Relaxed structures: RbK2NaI4

In RbK2NaI4, every I atom was replaced by Cl or Br. Each began in the structure of RbK2NaI4, and the atoms and the lattice relaxed within its symmetry.

RbK2NaI4 (P2/m), relaxed in PBEsol (our DFT code):
{"group": "P2/m", "cell": {"a": 8.495, "b": 4.908, "c": 8.534, "beta": 109.36}, "sites": [["I", "2m", 0.2379, 0, 0.7306], ["I", "2n", 0.2483, 0.5, 0.2673], ["K", "1e", 0.5, 0.5, 0], ["K", "1g", 0.5, 0, 0.5], ["Na", "1f", 0, 0.5, 0.5], ["Rb", "1a", 0, 0, 0]]}

RbK2NaI4 (P2/m), relaxed in LDA (VASP):
{"group": "P2/m", "cell": {"a": 8.291, "b": 4.789, "c": 8.339, "beta": 109.33}, "sites": [["I", "2m", 0.238, 0, 0.73], ["I", "2n", 0.2491, 0.5, 0.2678], ["K", "1e", 0.5, 0.5, 0], ["K", "1g", 0.5, 0, 0.5], ["Na", "1f", 0, 0.5, 0.5], ["Rb", "1a", 0, 0, 0]]}

RbK2NaI4 (P2/m), relaxed in rSCAN (VASP):
{"group": "P2/m", "cell": {"a": 8.61, "b": 4.967, "c": 8.647, "beta": 109.29}, "sites": [["I", "2m", 0.2381, 0, 0.7306], ["I", "2n", 0.2486, 0.5, 0.2674], ["K", "1e", 0.5, 0.5, 0], ["K", "1g", 0.5, 0, 0.5], ["Na", "1f", 0, 0.5, 0.5], ["Rb", "1a", 0, 0, 0]]}

RbK2NaI4 (P2/m), relaxed in TM (VASP):
{"group": "P2/m", "cell": {"a": 8.466, "b": 4.897, "c": 8.518, "beta": 109.46}, "sites": [["I", "2m", 0.2374, 0, 0.7295], ["I", "2n", 0.2486, 0.5, 0.2683], ["K", "1e", 0.5, 0.5, 0], ["K", "1g", 0.5, 0, 0.5], ["Na", "1f", 0, 0.5, 0.5], ["Rb", "1a", 0, 0, 0]]}

RbK2NaI4 (P2/m), relaxed in HSE06 (our DFT code):
{"group": "P2/m", "cell": {"a": 8.652, "b": 5.0, "c": 8.693, "beta": 109.34}, "sites": [["I", "2m", 0.2384, 0, 0.7312], ["I", "2n", 0.248, 0.5, 0.2672], ["K", "1e", 0.5, 0.5, 0], ["K", "1g", 0.5, 0, 0.5], ["Na", "1f", 0, 0.5, 0.5], ["Rb", "1a", 0, 0, 0]]}

RbK2NaI4 (P2/m), relaxed in HSE12s (VASP):
{"group": "P2/m", "cell": {"a": 8.632, "b": 4.99, "c": 8.671, "beta": 109.36}, "sites": [["I", "2m", 0.2384, 0, 0.7314], ["I", "2n", 0.2478, 0.5, 0.2671], ["K", "1e", 0.5, 0.5, 0], ["K", "1g", 0.5, 0, 0.5], ["Na", "1f", 0, 0.5, 0.5], ["Rb", "1a", 0, 0, 0]]}

RbK2NaI4 (P2/m), relaxed in rev-vdW-DF2 (CP2K):
{"group": "P2/m", "cell": {"a": 8.547, "b": 4.938, "c": 8.601, "beta": 109.33}, "sites": [["I", "2m", 0.2408, 0, 0.7328], ["I", "2n", 0.2505, 0.5, 0.2664], ["K", "1e", 0.5, 0.5, 0], ["K", "1g", 0.5, 0, 0.5], ["Na", "1f", 0, 0.5, 0.5], ["Rb", "1a", 0, 0, 0]]}

RbK2NaCl4 (P2/m), relaxed in PBEsol (our DFT code):
{"group": "P2/m", "cell": {"a": 7.562, "b": 4.375, "c": 7.601, "beta": 109.34}, "sites": [["Cl", "2m", 0.2389, 0, 0.7308], ["Cl", "2n", 0.2482, 0.5, 0.2691], ["K", "1e", 0.5, 0.5, 0], ["K", "1g", 0.5, 0, 0.5], ["Na", "1f", 0, 0.5, 0.5], ["Rb", "1a", 0, 0, 0]]}

RbK2NaCl4 (P2/m), relaxed in LDA (VASP):
{"group": "P2/m", "cell": {"a": 7.374, "b": 4.266, "c": 7.419, "beta": 109.33}, "sites": [["Cl", "2m", 0.2381, 0, 0.7291], ["Cl", "2n", 0.2485, 0.5, 0.2705], ["K", "1e", 0.5, 0.5, 0], ["K", "1g", 0.5, 0, 0.5], ["Na", "1f", 0, 0.5, 0.5], ["Rb", "1a", 0, 0, 0]]}

RbK2NaCl4 (P2/m), relaxed in rSCAN (VASP):
{"group": "P2/m", "cell": {"a": 7.586, "b": 4.392, "c": 7.644, "beta": 109.31}, "sites": [["Cl", "2m", 0.2379, 0, 0.7293], ["Cl", "2n", 0.2476, 0.5, 0.2707], ["K", "1e", 0.5, 0.5, 0], ["K", "1g", 0.5, 0, 0.5], ["Na", "1f", 0, 0.5, 0.5], ["Rb", "1a", 0, 0, 0]]}

RbK2NaCl4 (P2/m), relaxed in TM (VASP):
{"group": "P2/m", "cell": {"a": 7.541, "b": 4.35, "c": 7.601, "beta": 109.29}, "sites": [["Cl", "2m", 0.2369, 0, 0.728], ["Cl", "2n", 0.2477, 0.5, 0.2715], ["K", "1e", 0.5, 0.5, 0], ["K", "1g", 0.5, 0, 0.5], ["Na", "1f", 0, 0.5, 0.5], ["Rb", "1a", 0, 0, 0]]}

RbK2NaCl4 (P2/m), relaxed in HSE06 (our DFT code):
{"group": "P2/m", "cell": {"a": 7.674, "b": 4.443, "c": 7.717, "beta": 109.31}, "sites": [["Cl", "2m", 0.2392, 0, 0.7312], ["Cl", "2n", 0.2473, 0.5, 0.2698], ["K", "1e", 0.5, 0.5, 0], ["K", "1g", 0.5, 0, 0.5], ["Na", "1f", 0, 0.5, 0.5], ["Rb", "1a", 0, 0, 0]]}

RbK2NaCl4 (P2/m), relaxed in HSE12s (VASP):
{"group": "P2/m", "cell": {"a": 7.647, "b": 4.427, "c": 7.69, "beta": 109.32}, "sites": [["Cl", "2m", 0.2389, 0, 0.731], ["Cl", "2n", 0.2472, 0.5, 0.2697], ["K", "1e", 0.5, 0.5, 0], ["K", "1g", 0.5, 0, 0.5], ["Na", "1f", 0, 0.5, 0.5], ["Rb", "1a", 0, 0, 0]]}

RbK2NaCl4 (P2/m), relaxed in rev-vdW-DF2 (CP2K):
{"group": "P2/m", "cell": {"a": 7.636, "b": 4.418, "c": 7.673, "beta": 109.36}, "sites": [["Cl", "2m", 0.2395, 0, 0.7306], ["Cl", "2n", 0.2493, 0.5, 0.2697], ["K", "1e", 0.5, 0.5, 0], ["K", "1g", 0.5, 0, 0.5], ["Na", "1f", 0, 0.5, 0.5], ["Rb", "1a", 0, 0, 0]]}

RbK2NaBr4 (P2/m), relaxed in PBEsol (our DFT code):
{"group": "P2/m", "cell": {"a": 7.939, "b": 4.589, "c": 7.974, "beta": 109.36}, "sites": [["Br", "2m", 0.2384, 0, 0.7306], ["Br", "2n", 0.2484, 0.5, 0.2682], ["K", "1e", 0.5, 0.5, 0], ["K", "1g", 0.5, 0, 0.5], ["Na", "1f", 0, 0.5, 0.5], ["Rb", "1a", 0, 0, 0]]}

RbK2NaBr4 (P2/m), relaxed in LDA (VASP):
{"group": "P2/m", "cell": {"a": 7.742, "b": 4.476, "c": 7.782, "beta": 109.35}, "sites": [["Br", "2m", 0.238, 0, 0.7295], ["Br", "2n", 0.2489, 0.5, 0.2693], ["K", "1e", 0.5, 0.5, 0], ["K", "1g", 0.5, 0, 0.5], ["Na", "1f", 0, 0.5, 0.5], ["Rb", "1a", 0, 0, 0]]}

RbK2NaBr4 (P2/m), relaxed in rSCAN (VASP):
{"group": "P2/m", "cell": {"a": 7.995, "b": 4.626, "c": 8.041, "beta": 109.31}, "sites": [["Br", "2m", 0.238, 0, 0.7298], ["Br", "2n", 0.2483, 0.5, 0.2692], ["K", "1e", 0.5, 0.5, 0], ["K", "1g", 0.5, 0, 0.5], ["Na", "1f", 0, 0.5, 0.5], ["Rb", "1a", 0, 0, 0]]}

RbK2NaBr4 (P2/m), relaxed in TM (VASP):
{"group": "P2/m", "cell": {"a": 7.905, "b": 4.592, "c": 7.959, "beta": 109.48}, "sites": [["Br", "2m", 0.2371, 0, 0.7286], ["Br", "2n", 0.2482, 0.5, 0.27], ["K", "1e", 0.5, 0.5, 0], ["K", "1g", 0.5, 0, 0.5], ["Na", "1f", 0, 0.5, 0.5], ["Rb", "1a", 0, 0, 0]]}

RbK2NaBr4 (P2/m), relaxed in HSE06 (our DFT code):
{"group": "P2/m", "cell": {"a": 8.069, "b": 4.668, "c": 8.108, "beta": 109.33}, "sites": [["Br", "2m", 0.2388, 0, 0.7312], ["Br", "2n", 0.2477, 0.5, 0.2685], ["K", "1e", 0.5, 0.5, 0], ["K", "1g", 0.5, 0, 0.5], ["Na", "1f", 0, 0.5, 0.5], ["Rb", "1a", 0, 0, 0]]}

RbK2NaBr4 (P2/m), relaxed in HSE12s (VASP):
{"group": "P2/m", "cell": {"a": 8.043, "b": 4.654, "c": 8.081, "beta": 109.35}, "sites": [["Br", "2m", 0.2388, 0, 0.7312], ["Br", "2n", 0.2476, 0.5, 0.2685], ["K", "1e", 0.5, 0.5, 0], ["K", "1g", 0.5, 0, 0.5], ["Na", "1f", 0, 0.5, 0.5], ["Rb", "1a", 0, 0, 0]]}

RbK2NaBr4 (P2/m), relaxed in rev-vdW-DF2 (CP2K):
{"group": "P2/m", "cell": {"a": 8.026, "b": 4.64, "c": 8.06, "beta": 109.37}, "sites": [["Br", "2m", 0.2392, 0, 0.7306], ["Br", "2n", 0.2497, 0.5, 0.2685], ["K", "1e", 0.5, 0.5, 0], ["K", "1g", 0.5, 0, 0.5], ["Na", "1f", 0, 0.5, 0.5], ["Rb", "1a", 0, 0, 0]]}

RbK2NaBr4 (P2/m), held on the lattice of RbK2NaI4, relaxed in r2SCAN (our DFT code):
{"group": "P2/m", "cell": {"a": 8.598, "b": 4.967, "c": 8.648, "beta": 109.32}, "sites": [["Br", "2m", 0.2454, 0, 0.7385], ["Br", "2n", 0.2453, 0.5, 0.2691], ["K", "1e", 0.5, 0.5, 0], ["K", "1g", 0.5, 0, 0.5], ["Na", "1f", 0, 0.5, 0.5], ["Rb", "1a", 0, 0, 0]]}

RbK2NaBr4 (P2/m), held on the lattice of RbK2NaI4, relaxed in PBEsol (our DFT code):
{"group": "P2/m", "cell": {"a": 8.495, "b": 4.908, "c": 8.534, "beta": 109.36}, "sites": [["Br", "2m", 0.2432, 0, 0.7371], ["Br", "2n", 0.2466, 0.5, 0.2663], ["K", "1e", 0.5, 0.5, 0], ["K", "1g", 0.5, 0, 0.5], ["Na", "1f", 0, 0.5, 0.5], ["Rb", "1a", 0, 0, 0]]}

RbK2NaBr4 (P2/m), held on the lattice of RbK2NaI4, relaxed in LDA (VASP):
{"group": "P2/m", "cell": {"a": 8.29, "b": 4.789, "c": 8.338, "beta": 109.33}, "sites": [["Br", "2m", 0.2449, 0, 0.7379], ["Br", "2n", 0.2455, 0.5, 0.2689], ["K", "1e", 0.5, 0.5, 0], ["K", "1g", 0.5, 0, 0.5], ["Na", "1f", 0, 0.5, 0.5], ["Rb", "1a", 0, 0, 0]]}

RbK2NaBr4 (P2/m), held on the lattice of RbK2NaI4, relaxed in rSCAN (VASP):
{"group": "P2/m", "cell": {"a": 8.61, "b": 4.967, "c": 8.647, "beta": 109.3}, "sites": [["Br", "2m", 0.2463, 0, 0.7394], ["Br", "2n", 0.2442, 0.5, 0.2701], ["K", "1e", 0.5, 0.5, 0], ["K", "1g", 0.5, 0, 0.5], ["Na", "1f", 0, 0.5, 0.5], ["Rb", "1a", 0, 0, 0]]}

RbK2NaBr4 (P2/m), held on the lattice of RbK2NaI4, relaxed in TM (VASP):
{"group": "P2/m", "cell": {"a": 8.466, "b": 4.898, "c": 8.518, "beta": 109.46}, "sites": [["Br", "2m", 0.2427, 0, 0.7354], ["Br", "2n", 0.2458, 0.5, 0.2695], ["K", "1e", 0.5, 0.5, 0], ["K", "1g", 0.5, 0, 0.5], ["Na", "1f", 0, 0.5, 0.5], ["Rb", "1a", 0, 0, 0]]}

RbK2NaBr4 (P2/m), held on the lattice of RbK2NaI4, relaxed in HSE06 (our DFT code):
{"group": "P2/m", "cell": {"a": 8.652, "b": 5.0, "c": 8.693, "beta": 109.34}, "sites": [["Br", "2m", 0.2654, 0, 0.7585], ["Br", "2n", 0.2241, 0.5, 0.2883], ["K", "1e", 0.5, 0.5, 0], ["K", "1g", 0.5, 0, 0.5], ["Na", "1f", 0, 0.5, 0.5], ["Rb", "1a", 0, 0, 0]]}

RbK2NaBr4 (P2/m), held on the lattice of RbK2NaI4, relaxed in HSE12s (VASP):
{"group": "P2/m", "cell": {"a": 8.633, "b": 4.998, "c": 8.674, "beta": 109.41}, "sites": [["Br", "2m", 0.2645, 0, 0.7577], ["Br", "2n", 0.225, 0.5, 0.2871], ["K", "1e", 0.5, 0.5, 0], ["K", "1g", 0.5, 0, 0.5], ["Na", "1f", 0, 0.5, 0.5], ["Rb", "1a", 0, 0, 0]]}

RbK2NaBr4 (P2/m), held on the lattice of RbK2NaI4, relaxed in rev-vdW-DF2 (CP2K):
{"group": "P2/m", "cell": {"a": 8.547, "b": 4.938, "c": 8.601, "beta": 109.33}, "sites": [["Br", "2m", 0.2433, 0, 0.7367], ["Br", "2n", 0.248, 0.5, 0.2658], ["K", "1e", 0.5, 0.5, 0], ["K", "1g", 0.5, 0, 0.5], ["Na", "1f", 0, 0.5, 0.5], ["Rb", "1a", 0, 0, 0]]}
